Relaxed structures: Tl2SeI4

One point defect at a time was put into Tl2SeI4: I vacancy; Tl vacancy; O interstitial. The perfect cell has 28 atoms. Its lattice was held, and the atoms relaxed.

Tl2SeI4 (I4/mmm), relaxed in PBEsol (our DFT code):
{"group": "I4/mmm", "cell": {"a": 7.922, "c": 8.749}, "sites": [["I", "8h", 0.2492, 0.2492, 0], ["Se", "2a", 0, 0, 0], ["Tl", "4d", 0, 0.5, 0.25]]}

Tl2SeI4 (I4/mmm), relaxed in LDA (CP2K):
{"group": "I4/mmm", "cell": {"a": 7.846, "c": 8.572}, "sites": [["I", "8h", 0.2477, 0.2477, 0.5], ["Se", "2a", 0, 0, 0], ["Tl", "4d", 0, 0.5, 0.25]]}

A neutral I vacancy in Tl2SeI4 (I4/mmm), 28-atom cell, spin-polarized, relaxed in r2SCAN (our DFT code):
{"group": "Imm2", "cell": {"a": 11.49, "b": 17.993, "c": 11.49}, "sites": [["I", "2a", 0, 0, 0.7371], ["I", "2b", 0, 0.5, 0.2408], ["I", "2b", 0, 0.5, 0.75], ["I", "4c", 0.2436, 0, 0.0083], ["I", "4c", 0.2463, 0.5, 0.9949], ["I", "4d", 0, 0.2455, 0.2571], ["I", "4d", 0, 0.2508, 0.7485], ["I", "8e", 0.2455, 0.2488, 0.5013], ["Se", "2a", 0, 0, 0.0113], ["Se", "2b", 0, 0.5, 0.9952], ["Se", "4d", 0, 0.2485, 0.498], ["Tl", "8e", 0.2395, 0.3712, 0.7463], ["Tl", "8e", 0.242, 0.1203, 0.7531]]}

A neutral I vacancy in Tl2SeI4 (I4/mmm), 28-atom cell, spin-polarized, relaxed in PBEsol (our DFT code):
{"group": "Imm2", "cell": {"a": 11.204, "b": 17.499, "c": 11.204}, "sites": [["I", "2a", 0, 0, 0.7355], ["I", "2b", 0, 0.5, 0.2451], ["I", "2b", 0, 0.5, 0.747], ["I", "4c", 0.2472, 0, 0.0072], ["I", "4c", 0.2498, 0, 0.4964], ["I", "4d", 0, 0.2464, 0.2525], ["I", "4d", 0, 0.2508, 0.7508], ["I", "8e", 0.2491, 0.2489, 0.5012], ["Se", "2a", 0, 0, 0.0111], ["Se", "2b", 0, 0.5, 0.9954], ["Se", "4d", 0, 0.2486, 0.4989], ["Tl", "8e", 0.2421, 0.3718, 0.7467], ["Tl", "8e", 0.2442, 0.1208, 0.7534]]}

A neutral Tl vacancy in Tl2SeI4 (I4/mmm), 28-atom cell, spin-polarized, relaxed in r2SCAN (our DFT code):
{"group": "I-42m", "cell": {"a": 11.49, "c": 17.993}, "sites": [["I", "16j", 0.0034, 0.2489, 0.1252], ["I", "16j", 0.0075, 0.2517, 0.6253], ["Se", "8i", 0.2482, 0.2482, 0.6258], ["Tl", "2a", 0, 0, 0], ["Tl", "4c", 0, 0.5, 0], ["Tl", "4d", 0, 0.5, 0.25], ["Tl", "4e", 0, 0, 0.2544]]}

A neutral Tl vacancy in Tl2SeI4 (I4/mmm), 28-atom cell, spin-polarized, relaxed in PBEsol (our DFT code) (doubtful):
{"group": "I-42m", "cell": {"a": 11.204, "c": 17.499}, "sites": [["I", "16j", 0.0005, 0.2484, 0.1251], ["I", "16j", 0.0031, 0.2522, 0.6252], ["Se", "8i", 0.2485, 0.2485, 0.6255], ["Tl", "2a", 0, 0, 0], ["Tl", "4c", 0, 0.5, 0], ["Tl", "4d", 0, 0.5, 0.25], ["Tl", "4e", 0, 0, 0.2555]]}

A neutral O interstitial in Tl2SeI4 (I4/mmm), 28-atom cell, relaxed in r2SCAN (our DFT code):
{"group": "I4mm", "cell": {"a": 11.49, "c": 17.993}, "sites": [["I", "8d", 0, 0.2453, 0.7456], ["I", "8d", 0, 0.2505, 0.2441], ["I", "8d", 0, 0.2545, 0.995], ["I", "8d", 0, 0.2545, 0.495], ["O", "2a", 0, 0, 0.3609], ["Se", "2a", 0, 0, 0.2712], ["Se", "2a", 0, 0, 0.7454], ["Se", "4b", 0, 0.5, 0.4959], ["Tl", "8c", 0.247, 0.247, 0.6198], ["Tl", "8c", 0.2486, 0.2486, 0.3707]]}

A neutral O interstitial in Tl2SeI4 (I4/mmm), 28-atom cell, relaxed in PBEsol (our DFT code):
{"group": "I4mm", "cell": {"a": 11.204, "c": 17.499}, "sites": [["I", "8d", 0, 0.2489, 0.7451], ["I", "8d", 0, 0.2509, 0.9948], ["I", "8d", 0, 0.251, 0.4949], ["I", "8d", 0, 0.2539, 0.2439], ["O", "2a", 0, 0, 0.3653], ["Se", "2a", 0, 0, 0.2722], ["Se", "2a", 0, 0, 0.7451], ["Se", "4b", 0, 0.5, 0.4964], ["Tl", "8c", 0.2476, 0.2476, 0.6196], ["Tl", "8c", 0.2489, 0.2489, 0.3704]]}

A neutral O interstitial in Tl2SeI4 (I4/mmm), 28-atom cell, relaxed in LDA (CP2K):
{"group": "I4mm", "cell": {"a": 11.095, "c": 17.143}, "sites": [["I", "8d", 0, 0.2476, 0.9945], ["I", "8d", 0, 0.2478, 0.4941], ["I", "8d", 0, 0.2521, 0.7449], ["I", "8d", 0, 0.2561, 0.2442], ["O", "2a", 0, 0, 0.3707], ["Se", "2a", 0, 0, 0.2751], ["Se", "2a", 0, 0, 0.7445], ["Se", "4b", 0, 0.5, 0.4957], ["Tl", "8c", 0.2479, 0.2479, 0.6194], ["Tl", "8c", 0.2493, 0.2493, 0.3699]]}
